Relaxed structures: TaWMoN3

In TaWMoN3, every Mo atom was replaced by Ti or Cr. Each began in the structure of TaWMoN3, and the atoms and the lattice relaxed within its symmetry.

TaWMoN3 (P-6), relaxed in PBEsol (VASP):
{"group": "P-6", "cell": {"a": 5.128, "c": 2.866}, "sites": [["Mo", "1f", "2/3", "1/3", 0.5], ["N", "3j", 0.0048, 0.3957, 0], ["Ta", "1a", 0, 0, 0], ["W", "1d", "1/3", "2/3", 0.5]]}

TaWTiN3 (P-6), held on the lattice of TaWMoN3, relaxed in PBEsol (VASP):
{"group": "P-6", "cell": {"a": 5.128, "c": 2.866}, "sites": [["N", "3j", 0.003, 0.3967, 0], ["Ta", "1a", 0, 0, 0], ["Ti", "1f", "2/3", "1/3", 0.5], ["W", "1d", "1/3", "2/3", 0.5]]}
